Crystal record: Ca2FeIn2O6 (C2/m)

The starting structure is that of Tl2Ba2CuO6 (C2/m), with Cu replaced by Fe, Ba replaced by Ca, and Tl replaced by In.

Method
VASP relaxed the atoms and the lattice in PBE+U, with PBE PAW potentials (O, Ca_pv, Fe_pv, In_d), a 520 eV cutoff, Gaussian smearing of 0.05 eV, U = 5.3 eV on Fe d and 4×4×2 k-points along the computed cell's own vectors. r2SCAN was run once at that geometry, with no U, from the same starting spins. The spins are collinear and spin–orbit coupling is left out, so no moment has an orbital part. An atom's moment is the part within a sphere round it, so the atoms' moments needn't add up to the cell's. In a test, such moments on V to Ni lay typically 0.2 to 0.4 μB from measured ordered moments. In a test, a search of spin orders like the one below ended with antiparallel spins for three in four known antiferromagnets, and with parallel ones for seven in eight ferromagnets.

Computing times, on virtual CPUs of a shared server
Method | k-points | Work | Runs | Total CPU time
PBE+U (VASP) | 4×4×2 | 1 cell of 22 atoms, relaxed | 11 | 4.3 h
r2SCAN (VASP) | 4×4×2 | 1 cell of 22 atoms, fixed geometry | 1 | 74 min
A total includes any relaxation, mostly from another method's geometry, and further runs for band edges, spin states, other properties or references, whose cells and meshes can differ.

A machine-learned potential finds that the relaxed structure, once disturbed, distorts and gains about 88 meV per atom or more. In a metal, r2SCAN tends to overstate moments. The PBE+U formation energy is against the pure elements, each relaxed by the same method but with no U on Fe. It includes the fitted corrections of Wang et al. (2021) that the Materials Project uses: −0.687 eV for each O and −2.256 eV for each Fe. In a test on known compounds, such values lay typically 0.05 eV per atom from measured enthalpies, and over 0.18 in one case of ten. It doesn't show whether the crystal is stable against other compounds.

Results
Net spin moment of the 22-atom cell: PBE+U gives 0.00 μB, r2SCAN gives 0.00 μB
Formation energy: PBE+U gives −2.191 eV/atom
Volume: PBE+U gives 13.84 Å³ per atom

In PBE+U the state given has antiparallel spins that cancel, and no gap or one of under 0.1 eV. Its spins started with sizes of 5 μB on Fe. The cell was doubled to hold this order. The crystal was first relaxed from a start with parallel spins, and two other patterns of signs were then tried at that geometry. The lower lay 194 meV per atom of Fe below the first state, so it was relaxed in its turn and is the one given. The first had parallel spins, with a net moment of 9.27 μB for this cell. An order that wasn't tried may lie lower. The relaxation kept the symmetry of the atoms and their starting spins. Any distortions of under 0.02 Å were then averaged out.

Structure
The crystal is monoclinic (C2/m). Its 22-atom cell in POSCAR format:
Ca2FeIn2O6
1.0
0 -5.2877 0
5.506 0 -0.0671
2.6839 0 10.4275
O Ca Fe In
12 4 2 4
Direct
0 0.0667 0.7947
0 0.9333 0.2053
0.75 0.25 0
0.25 0.25 0
0 0.3639 0.3953
0 0.6361 0.6047
0.5 0.5667 0.7947
0.5 0.4333 0.2053
0.25 0.75 0
0.75 0.75 0
0.5 0.8639 0.3953
0.5 0.1361 0.6047
0 0.5936 0.8407
0 0.4064 0.1593
0.5 0.0936 0.8407
0.5 0.9064 0.1593
0 0 0
0.5 0.5 0
0 0.2302 0.6022
0 0.7698 0.3978
0.5 0.7302 0.6022
0.5 0.2698 0.3978

Spin moments in μB, in the same order of atoms:
PBE+U: 0.03 0.03 0.00 0.00 −0.01 −0.01 −0.03 −0.03 0.00 0.00 0.01 0.01 0.00 0.00 0.00 0.00 4.16 −4.16 −0.02 −0.02 0.02 0.02
r2SCAN: 0.03 0.03 0.00 0.00 −0.02 −0.02 −0.03 −0.03 0.00 0.00 0.02 0.02 0.00 0.00 0.00 0.00 3.91 −3.91 −0.02 −0.02 0.02 0.02